Computed properties of Si2BiO3 (Cmcm)

This crystal was built from C2BiO3 (C2/m) by replacing C by Si.

The geometry is from r2SCAN+rVV10 (VASP, 520 eV cutoff) under symmetry constraints. Values from rev-vdW-DF2 (VASP) follow a separate relaxation.

Computing times, on virtual CPUs of a shared Intel Xeon server
Method | k-points | One run
r2SCAN+rVV10 (VASP) | 5×5×7 | 3.1 min on 4 CPUs
rev-vdW-DF2 (VASP) | 5×5×7 | 2.9 min on 4 CPUs
TPSS (VASP) | 5×5×7 | 8.8 min on 2 CPUs
MVS (VASP) | 5×5×7 | 2.9 min on 2 CPUs
HSE06 (VASP) | 3×3×4 | 8.1 min on 16 CPUs
One run is the wall time to compute the 12-atom cell from scratch, at fixed geometry with those k-points, plus any analysis of its bands, orbitals and charges, which differs between methods.

The cell's proportions changed by 28% as it relaxed. A machine-learned potential finds that this structure, once disturbed, distorts and gains at least 277 meV per atom. The density of states is a broadened average over interpolated bands, and can be 20% or more from the value at the Fermi level itself.

The crystal is orthorhombic, Cmcm (No. 63), with a = 9.543 Å, b = 11.228 Å, c = 4.095 Å. Its sites are Si 8g (0.375, 0.0636, 1/4); O 4c (0, 0.0605, 3/4), 8g (0.244, 0.1478, 1/4); Bi 4c (0, 0.1331, 1/4).

Property | r2SCAN+rVV10 | rev-vdW-DF2
Formation energy (eV/atom) | −1.078 | −1.088
Volume per atom (Å³) | 18.28 | 18.95
Density of states within 0.4 eV of E_F (states/eV per atom) | 0.24 | 0.26

It has no band gap in r2SCAN+rVV10, and the states at the Fermi level are mainly O p and Si p.